Relaxed structures: NbCrN

A uniaxial stress strained NbCrN along [001]. Positive strain is tensile. The atoms and the rest of the lattice relaxed, so that the only stress is the imposed one.

NbCrN (P4/nmm), relaxed in LDA (VASP):
{"group": "P4/nmm", "origin": 2, "cell": {"a": 2.982, "c": 7.216}, "sites": [["Cr", "2c", 0.25, 0.25, 0.9147], ["N", "2c", 0.25, 0.25, 0.6394], ["Nb", "2c", 0.25, 0.25, 0.3256]]}

NbCrN (P4/nmm), relaxed in optB88-vdW (CP2K):
{"group": "P4/nmm", "origin": 2, "cell": {"a": 3.034, "c": 7.38}, "sites": [["Cr", "2c", 0.25, 0.25, 0.9155], ["N", "2c", 0.25, 0.25, 0.639], ["Nb", "2c", 0.25, 0.25, 0.3232]]}

NbCrN (P4/nmm), -2% uniaxial strain along [001], relaxed in r2SCAN (our DFT code):
{"group": "P4/nmm", "origin": 2, "cell": {"a": 3.019, "c": 7.211}, "sites": [["Cr", "2c", 0.25, 0.25, 0.9151], ["N", "2c", 0.25, 0.25, 0.6375], ["Nb", "2c", 0.25, 0.25, 0.3232]]}

NbCrN (P4/nmm), -2% uniaxial strain along [001], relaxed in PBEsol (our DFT code):
{"group": "P4/nmm", "origin": 2, "cell": {"a": 3.01, "c": 7.127}, "sites": [["Cr", "2c", 0.25, 0.25, 0.915], ["N", "2c", 0.25, 0.25, 0.6392], ["Nb", "2c", 0.25, 0.25, 0.3267]]}

NbCrN (P4/nmm), -2% uniaxial strain along [001], relaxed in LDA (VASP):
{"group": "P4/nmm", "origin": 2, "cell": {"a": 2.993, "c": 7.072}, "sites": [["Cr", "2c", 0.25, 0.25, 0.9157], ["N", "2c", 0.25, 0.25, 0.6396], ["Nb", "2c", 0.25, 0.25, 0.3269]]}

NbCrN (P4/nmm), -2% uniaxial strain along [001], relaxed in r2SCAN+SOC (our DFT code):
{"group": "P4/nmm", "origin": 2, "cell": {"a": 3.019, "c": 7.211}, "sites": [["Cr", "2c", 0.25, 0.25, 0.9152], ["N", "2c", 0.25, 0.25, 0.6375], ["Nb", "2c", 0.25, 0.25, 0.3232]]}

NbCrN (P4/nmm), -2% uniaxial strain along [001], relaxed in OFR2 (VASP):
{"group": "P4/nmm", "origin": 2, "cell": {"a": 3.009, "c": 7.166}, "sites": [["Cr", "2c", 0.25, 0.25, 0.9161], ["N", "2c", 0.25, 0.25, 0.6371], ["Nb", "2c", 0.25, 0.25, 0.3235]]}

NbCrN (P4/nmm), -2% uniaxial strain along [001], relaxed in HSE06 (our DFT code):
{"group": "P4/nmm", "origin": 2, "cell": {"a": 2.997, "c": 7.171}, "sites": [["Cr", "2c", 0.25, 0.25, 0.9161], ["N", "2c", 0.25, 0.25, 0.6366], ["Nb", "2c", 0.25, 0.25, 0.3233]]}

NbCrN (P4/nmm), -1% uniaxial strain along [001], relaxed in r2SCAN (our DFT code):
{"group": "P4/nmm", "origin": 2, "cell": {"a": 3.014, "c": 7.284}, "sites": [["Cr", "2c", 0.25, 0.25, 0.9149], ["N", "2c", 0.25, 0.25, 0.6376], ["Nb", "2c", 0.25, 0.25, 0.3225]]}

NbCrN (P4/nmm), -1% uniaxial strain along [001], relaxed in PBEsol (our DFT code):
{"group": "P4/nmm", "origin": 2, "cell": {"a": 3.004, "c": 7.2}, "sites": [["Cr", "2c", 0.25, 0.25, 0.9145], ["N", "2c", 0.25, 0.25, 0.6391], ["Nb", "2c", 0.25, 0.25, 0.326]]}

NbCrN (P4/nmm), -1% uniaxial strain along [001], relaxed in LDA (VASP):
{"group": "P4/nmm", "origin": 2, "cell": {"a": 2.987, "c": 7.144}, "sites": [["Cr", "2c", 0.25, 0.25, 0.9152], ["N", "2c", 0.25, 0.25, 0.6394], ["Nb", "2c", 0.25, 0.25, 0.3263]]}

NbCrN (P4/nmm), -1% uniaxial strain along [001], relaxed in r2SCAN+SOC (our DFT code):
{"group": "P4/nmm", "origin": 2, "cell": {"a": 3.014, "c": 7.285}, "sites": [["Cr", "2c", 0.25, 0.25, 0.9149], ["N", "2c", 0.25, 0.25, 0.6376], ["Nb", "2c", 0.25, 0.25, 0.3225]]}

NbCrN (P4/nmm), -1% uniaxial strain along [001], relaxed in OFR2 (VASP):
{"group": "P4/nmm", "origin": 2, "cell": {"a": 3.004, "c": 7.239}, "sites": [["Cr", "2c", 0.25, 0.25, 0.9158], ["N", "2c", 0.25, 0.25, 0.6372], ["Nb", "2c", 0.25, 0.25, 0.3228]]}

NbCrN (P4/nmm), -1% uniaxial strain along [001], relaxed in HSE06 (our DFT code):
{"group": "P4/nmm", "origin": 2, "cell": {"a": 2.991, "c": 7.244}, "sites": [["Cr", "2c", 0.25, 0.25, 0.9159], ["N", "2c", 0.25, 0.25, 0.6367], ["Nb", "2c", 0.25, 0.25, 0.3225]]}

NbCrN (P4/nmm), +1% uniaxial strain along [001], relaxed in r2SCAN (our DFT code):
{"group": "P4/nmm", "origin": 2, "cell": {"a": 3.004, "c": 7.431}, "sites": [["Cr", "2c", 0.25, 0.25, 0.9146], ["N", "2c", 0.25, 0.25, 0.6383], ["Nb", "2c", 0.25, 0.25, 0.3207]]}

NbCrN (P4/nmm), +1% uniaxial strain along [001], relaxed in PBEsol (our DFT code):
{"group": "P4/nmm", "origin": 2, "cell": {"a": 2.994, "c": 7.346}, "sites": [["Cr", "2c", 0.25, 0.25, 0.9139], ["N", "2c", 0.25, 0.25, 0.6393], ["Nb", "2c", 0.25, 0.25, 0.3245]]}

NbCrN (P4/nmm), +1% uniaxial strain along [001], relaxed in LDA (VASP):
{"group": "P4/nmm", "origin": 2, "cell": {"a": 2.977, "c": 7.288}, "sites": [["Cr", "2c", 0.25, 0.25, 0.9144], ["N", "2c", 0.25, 0.25, 0.6395], ["Nb", "2c", 0.25, 0.25, 0.3248]]}

NbCrN (P4/nmm), +1% uniaxial strain along [001], relaxed in r2SCAN+SOC (our DFT code):
{"group": "P4/nmm", "origin": 2, "cell": {"a": 3.004, "c": 7.432}, "sites": [["Cr", "2c", 0.25, 0.25, 0.9145], ["N", "2c", 0.25, 0.25, 0.6382], ["Nb", "2c", 0.25, 0.25, 0.3207]]}

NbCrN (P4/nmm), +1% uniaxial strain along [001], relaxed in OFR2 (VASP):
{"group": "P4/nmm", "origin": 2, "cell": {"a": 2.994, "c": 7.386}, "sites": [["Cr", "2c", 0.25, 0.25, 0.9154], ["N", "2c", 0.25, 0.25, 0.6377], ["Nb", "2c", 0.25, 0.25, 0.3211]]}

NbCrN (P4/nmm), +1% uniaxial strain along [001], relaxed in HSE06 (our DFT code):
{"group": "P4/nmm", "origin": 2, "cell": {"a": 2.981, "c": 7.391}, "sites": [["Cr", "2c", 0.25, 0.25, 0.9157], ["N", "2c", 0.25, 0.25, 0.6372], ["Nb", "2c", 0.25, 0.25, 0.3206]]}

NbCrN (P4/nmm), +2% uniaxial strain along [001], relaxed in r2SCAN (our DFT code):
{"group": "P4/nmm", "origin": 2, "cell": {"a": 2.999, "c": 7.505}, "sites": [["Cr", "2c", 0.25, 0.25, 0.9145], ["N", "2c", 0.25, 0.25, 0.6388], ["Nb", "2c", 0.25, 0.25, 0.3196]]}

NbCrN (P4/nmm), +2% uniaxial strain along [001], relaxed in PBEsol (our DFT code):
{"group": "P4/nmm", "origin": 2, "cell": {"a": 2.989, "c": 7.418}, "sites": [["Cr", "2c", 0.25, 0.25, 0.9136], ["N", "2c", 0.25, 0.25, 0.6396], ["Nb", "2c", 0.25, 0.25, 0.3236]]}

NbCrN (P4/nmm), +2% uniaxial strain along [001], relaxed in LDA (VASP):
{"group": "P4/nmm", "origin": 2, "cell": {"a": 2.972, "c": 7.36}, "sites": [["Cr", "2c", 0.25, 0.25, 0.9141], ["N", "2c", 0.25, 0.25, 0.6398], ["Nb", "2c", 0.25, 0.25, 0.324]]}

NbCrN (P4/nmm), +2% uniaxial strain along [001], relaxed in r2SCAN+SOC (our DFT code):
{"group": "P4/nmm", "origin": 2, "cell": {"a": 2.999, "c": 7.506}, "sites": [["Cr", "2c", 0.25, 0.25, 0.9145], ["N", "2c", 0.25, 0.25, 0.6388], ["Nb", "2c", 0.25, 0.25, 0.3196]]}

NbCrN (P4/nmm), +2% uniaxial strain along [001], relaxed in OFR2 (VASP):
{"group": "P4/nmm", "origin": 2, "cell": {"a": 2.989, "c": 7.459}, "sites": [["Cr", "2c", 0.25, 0.25, 0.9153], ["N", "2c", 0.25, 0.25, 0.6382], ["Nb", "2c", 0.25, 0.25, 0.32]]}

NbCrN (P4/nmm), +2% uniaxial strain along [001], relaxed in HSE06 (our DFT code):
{"group": "P4/nmm", "origin": 2, "cell": {"a": 2.977, "c": 7.464}, "sites": [["Cr", "2c", 0.25, 0.25, 0.9157], ["N", "2c", 0.25, 0.25, 0.6376], ["Nb", "2c", 0.25, 0.25, 0.3195]]}

NbCrN (P4/nmm), +2% uniaxial strain along [001], relaxed in HISS (our DFT code):
{"group": "P4/nmm", "origin": 2, "cell": {"a": 2.963, "c": 7.471}, "sites": [["Cr", "2c", 0.25, 0.25, 0.9168], ["N", "2c", 0.25, 0.25, 0.6359], ["Nb", "2c", 0.25, 0.25, 0.318]]}

NbCrN (P4/nmm), +2% uniaxial strain along [001], relaxed in optB88-vdW (CP2K):
{"group": "P4/nmm", "origin": 2, "cell": {"a": 3.024, "c": 7.527}, "sites": [["Cr", "2c", 0.25, 0.25, 0.9151], ["N", "2c", 0.25, 0.25, 0.6397], ["Nb", "2c", 0.25, 0.25, 0.3214]]}

NbCrN (P4/nmm), +2% uniaxial strain along [001], other dimensions held, relaxed in r2SCAN (our DFT code):
{"group": "P4/nmm", "origin": 2, "cell": {"a": 3.009, "c": 7.505}, "sites": [["Cr", "2c", 0.25, 0.25, 0.9145], ["N", "2c", 0.25, 0.25, 0.6391], ["Nb", "2c", 0.25, 0.25, 0.3198]]}

NbCrN (P4/nmm), +2% uniaxial strain along [001], other dimensions held, relaxed in PBEsol (our DFT code):
{"group": "P4/nmm", "origin": 2, "cell": {"a": 2.998, "c": 7.418}, "sites": [["Cr", "2c", 0.25, 0.25, 0.9137], ["N", "2c", 0.25, 0.25, 0.6399], ["Nb", "2c", 0.25, 0.25, 0.3238]]}

NbCrN (P4/nmm), +2% uniaxial strain along [001], other dimensions held, relaxed in LDA (VASP):
{"group": "P4/nmm", "origin": 2, "cell": {"a": 2.982, "c": 7.36}, "sites": [["Cr", "2c", 0.25, 0.25, 0.9142], ["N", "2c", 0.25, 0.25, 0.6401], ["Nb", "2c", 0.25, 0.25, 0.3242]]}

NbCrN (P4/nmm), +2% uniaxial strain along [001], other dimensions held, relaxed in r2SCAN+SOC (our DFT code):
{"group": "P4/nmm", "origin": 2, "cell": {"a": 3.009, "c": 7.506}, "sites": [["Cr", "2c", 0.25, 0.25, 0.9145], ["N", "2c", 0.25, 0.25, 0.639], ["Nb", "2c", 0.25, 0.25, 0.3198]]}

NbCrN (P4/nmm), +2% uniaxial strain along [001], other dimensions held, relaxed in OFR2 (VASP):
{"group": "P4/nmm", "origin": 2, "cell": {"a": 2.999, "c": 7.459}, "sites": [["Cr", "2c", 0.25, 0.25, 0.9153], ["N", "2c", 0.25, 0.25, 0.6385], ["Nb", "2c", 0.25, 0.25, 0.3203]]}

NbCrN (P4/nmm), +2% uniaxial strain along [001], other dimensions held, relaxed in HSE06 (our DFT code):
{"group": "P4/nmm", "origin": 2, "cell": {"a": 2.986, "c": 7.464}, "sites": [["Cr", "2c", 0.25, 0.25, 0.9157], ["N", "2c", 0.25, 0.25, 0.6379], ["Nb", "2c", 0.25, 0.25, 0.3196]]}
